Relaxed structures: ZrTiGeSi3

Films of ZrTiGeSi3 with (100) faces were cut to different thicknesses. Each has the bulk's composition, and bare surfaces. Indices refer to the conventional cell of the ordered crystal (C2). The in-plane lattice was held at the bulk's, and all atoms relaxed.

The (100) surface of ZrTiGeSi3 (C2), 4.4 Å film, relaxed in PBE:
12
Lattice="5.086 0 0 0 8.598 0 0 0 15.1871" pbc="T T F"
Si 4.111 4.15 6.376
Ge 1.133 5.749 6.394
Si 3.84 0.501 6.52
Si 2.372 2.459 6.483
Zr 1.266 8.489 6.52
Ti 3.636 6.596 7.262
Ti 0.081 2.297 7.926
Zr 2.452 4.19 8.667
Si 4.963 4.8 8.667
Si 1.345 6.758 8.704
Ge 2.584 1.45 8.793
Si 4.692 8.449 8.811

The (100) surface of ZrTiGeSi3 (C2), 6.6 Å film, relaxed in PBE:
18
Lattice="5.086 0 0 0 8.598 0 0 0 17.3743" pbc="T T F"
Ge 1.258 5.735 6.325
Zr 1.24 8.514 6.449
Si 3.812 0.57 6.629
Si 1.485 2.667 6.572
Ti 3.781 6.451 6.656
Si 4.424 3.859 6.764
Ge 2.478 1.389 8.687
Ti 5.021 2.099 8.687
Zr 2.478 4.324 8.687
Si 5.021 5.358 8.687
Si 2.478 7.218 8.687
Si 5.021 7.851 8.687
Si 0.532 3.859 10.61
Si 1.144 0.57 10.745
Ti 1.175 6.451 10.719
Si 3.471 2.667 10.802
Zr 3.717 8.514 10.925
Ge 3.698 5.735 11.049

The (100) surface of ZrTiGeSi3 (C2), 8.7 Å film, relaxed in PBE:
24
Lattice="5.086 0 0 0 8.598 0 0 0 19.5614" pbc="T T F"
Ge 1.313 5.797 6.336
Si 1.545 2.616 6.485
Zr 1.23 8.519 6.498
Si 3.806 0.503 6.705
Ti 3.82 6.445 6.739
Si 4.629 3.94 6.753
Zr 2.51 4.27 8.511
Ge 2.504 1.391 8.645
Ti 5.025 2.129 8.647
Si 2.392 7.21 8.73
Si 5.074 5.254 8.803
Si 4.98 7.812 8.754
Si 1.121 0.955 10.758
Si 3.803 2.911 10.832
Si 1.216 3.513 10.807
Ge 3.692 5.69 10.917
Ti 1.17 6.428 10.914
Zr 3.685 8.569 11.051
Ti 2.375 2.146 12.822
Si 1.566 8.239 12.809
Si 2.389 4.802 12.857
Zr 4.965 4.22 13.063
Si 4.65 6.915 13.076
Ge 4.882 1.498 13.226

The (100) surface of ZrTiGeSi3 (C2), 10.9 Å film, relaxed in PBE:
30
Lattice="5.086 0 0 0 8.598 0 0 0 21.7485" pbc="T T F"
Ge 1.34 5.773 6.316
Si 1.549 2.623 6.54
Zr 1.273 8.513 6.464
Si 3.842 0.509 6.737
Ti 3.854 6.432 6.708
Si 4.614 3.916 6.793
Zr 2.51 4.3 8.566
Ge 2.489 1.407 8.677
Ti 5.024 2.126 8.72
Si 2.445 7.219 8.695
Si 5.062 7.798 8.697
Si 5.082 5.25 8.809
Si 1.174 0.836 10.874
Si 3.717 2.934 10.874
Si 1.174 3.501 10.874
Ge 3.717 5.642 10.874
Ti 1.174 6.483 10.874
Zr 3.717 8.591 10.874
Si 2.352 5.25 12.94
Ti 2.41 2.126 13.029
Ge 4.945 1.407 13.071
Si 4.989 7.219 13.054
Si 2.372 7.798 13.051
Zr 4.924 4.3 13.183
Si 3.593 0.509 15.012
Si 2.82 3.916 14.956
Ti 3.58 6.432 15.04
Si 0.8 2.623 15.208
Zr 1.076 8.513 15.285
Ge 1.008 5.773 15.433
